Relaxed structures: MnTe

A uniaxial stress strained MnTe along [010]. Positive strain is tensile. The atoms and the rest of the lattice relaxed, so that the only stress is the imposed one.

MnTe (Cmcm), spin-polarized, relaxed in PBEsol (GPAW):
{"group": "Cmcm", "cell": {"a": 3.887, "b": 7.391, "c": 5.76}, "sites": [["Mn", "4a", 0, 0, 0], ["Te", "4c", 0, 0.3288, 0.25]]}

MnTe (Cmcm), -2.4% uniaxial strain along [010], spin-polarized, relaxed in PBEsol (GPAW):
{"group": "Cmcm", "cell": {"a": 3.924, "b": 7.213, "c": 5.848}, "sites": [["Mn", "4a", 0, 0, 0], ["Te", "4c", 0, 0.3303, 0.25]]}

MnTe (Cmcm), -1.2% uniaxial strain along [010], spin-polarized, relaxed in PBEsol (GPAW):
{"group": "Cmcm", "cell": {"a": 3.904, "b": 7.302, "c": 5.8}, "sites": [["Mn", "4a", 0, 0, 0], ["Te", "4c", 0, 0.3294, 0.25]]}

MnTe (Cmcm), +1.2% uniaxial strain along [010], spin-polarized, relaxed in PBEsol (GPAW):
{"group": "Cmcm", "cell": {"a": 3.872, "b": 7.48, "c": 5.722}, "sites": [["Mn", "4a", 0, 0, 0], ["Te", "4c", 0, 0.3282, 0.25]]}

MnTe (Cmcm), +2.4% uniaxial strain along [010], spin-polarized, relaxed in PBEsol (GPAW):
{"group": "Cmcm", "cell": {"a": 3.857, "b": 7.568, "c": 5.691}, "sites": [["Mn", "4a", 0, 0, 0], ["Te", "4c", 0, 0.3278, 0.25]]}

MnTe (Cmcm), +2.4% uniaxial strain along [010], other dimensions held, spin-polarized, relaxed in PBEsol (GPAW):
{"group": "Cmcm", "cell": {"a": 3.887, "b": 7.568, "c": 5.758}, "sites": [["Mn", "4a", 0, 0, 0], ["Te", "4c", 0, 0.329, 0.25]]}
